Crystal record: CoPd4NiSn2 (Amm2)

CoPd4NiSn2 was built from AuCu4NiSn2 (Amm2; itself made from Cu3Sn by substitution) by replacing Cu by Pd, then replacing Au by Co.

Method
We optimised the atoms and lattice with plane-wave PBEsol in VASP, keeping the symmetry. We then ran r2SCAN (VASP) and OFR2 (VASP) on the result. For comparison we relaxed it with the machine-learned potential MACE-MPA-0.

Computing times, on virtual CPUs of a shared AMD EPYC server
Method | k-points | One run
PBEsol (VASP) | 8×8×8 | 3.7 min on 8 CPUs
r2SCAN (VASP) | 8×8×8 | 12 min on 16 CPUs
OFR2 (VASP) | 8×8×8 | 4 min on 16 CPUs
MACE-MPA-0 | n/a | under 1 s on 1 CPU
One run is the wall time to compute the 8-atom cell from scratch, at fixed geometry with those k-points, plus any analysis of its bands, orbitals and charges, which differs between methods.

OFR2 is an orbital-free form of r2SCAN, made for metals, which takes the density's Laplacian in place of the kinetic energy density. The density of states is a broadened average over interpolated bands, and can be 20% or more from the value at the Fermi level itself. The spins were started parallel, and another order may lie lower.

Structure
The crystal is orthorhombic (Amm2). Its primitive cell in POSCAR format:
CoPd4NiSn2
1.0
4.4389 0 0
0 2.7536 4.8169
0 -2.7536 4.8169
Ni Pd Sn Co
1 4 2 1
Direct
0.5 0.1615 0.1615
0.5 0.6694 0.1583
0.5 0.1583 0.6694
0 0.8381 0.3326
0 0.3326 0.8381
0.5 0.669 0.669
0 0.3291 0.3291
0 0.842 0.842

Properties
Property | Method and value
Formation energy (eV/atom) | PBEsol gives −0.311, MACE-MPA-0 gives −0.277
Spin moment per atom (μB) | PBEsol gives 0.16, r2SCAN gives 0.23, OFR2 gives 0.19
Volume per atom (Å³) | PBEsol gives 14.72, MACE-MPA-0 gives 15.45
Bulk modulus (GPa) | MACE-MPA-0 gives 139
Density of states at E_F (states/eV per atom) | PBEsol gives 0.75, r2SCAN gives 0.47, OFR2 gives 0.61

It has no band gap in PBEsol, and the states at the Fermi level are mainly Co d and Pd d.

Stability
At 0 K, MACE-MPA-0 finds no imaginary vibration in a supercell of 64 atoms.